Relaxed structures: FeIrP

Biaxial strain was applied to FeIrP in the (001) plane. Positive strain is tensile. Indices refer to the conventional cell of the ordered crystal (Amm2). The atoms and the rest of the lattice relaxed, so that the only stress is the imposed one.

FeIrP (Amm2), -1% biaxial strain in the (001) plane, spin-polarized, relaxed in PBE (VASP):
{"group": "Amm2", "cell": {"a": 3.63, "b": 10.414, "c": 6.062}, "sites": [["Fe", "2a", 0, 0, 0.7428], ["Fe", "4e", 0.5, 0.1898, 0.7993], ["Ir", "2b", 0.5, 0, 0.4046], ["Ir", "4d", 0, 0.1383, 0.129], ["P", "2b", 0.5, 0, 0.9797], ["P", "4d", 0, 0.1563, 0.5082]]}

FeIrP (Amm2), -2% biaxial strain in the (001) plane, spin-polarized, relaxed in PBE (VASP):
{"group": "Amm2", "cell": {"a": 3.593, "b": 10.309, "c": 6.147}, "sites": [["Fe", "2a", 0, 0, 0.7425], ["Fe", "4e", 0.5, 0.1918, 0.8024], ["Ir", "2b", 0.5, 0, 0.4067], ["Ir", "4d", 0, 0.1376, 0.1288], ["P", "2b", 0.5, 0, 0.9767], ["P", "4d", 0, 0.156, 0.5059]]}

FeIrP (Amm2), -3% biaxial strain in the (001) plane, spin-polarized, relaxed in PBE (VASP):
{"group": "Amm2", "cell": {"a": 3.557, "b": 10.204, "c": 6.239}, "sites": [["Fe", "2a", 0, 0, 0.7419], ["Fe", "4e", 0.5, 0.1942, 0.8061], ["Ir", "2b", 0.5, 0, 0.4081], ["Ir", "4d", 0, 0.137, 0.1286], ["P", "2b", 0.5, 0, 0.973], ["P", "4d", 0, 0.1557, 0.5038]]}

FeIrP (Amm2), -3% biaxial strain in the (001) plane, other dimensions held, spin-polarized, relaxed in PBE (VASP):
{"group": "Amm2", "cell": {"a": 3.557, "b": 10.204, "c": 5.985}, "sites": [["Fe", "2a", 0, 0, 0.7441], ["Fe", "4e", 0.5, 0.1932, 0.7995], ["Ir", "2b", 0.5, 0, 0.4077], ["Ir", "4d", 0, 0.1368, 0.1283], ["P", "2b", 0.5, 0, 0.9749], ["P", "4d", 0, 0.1568, 0.5088]]}
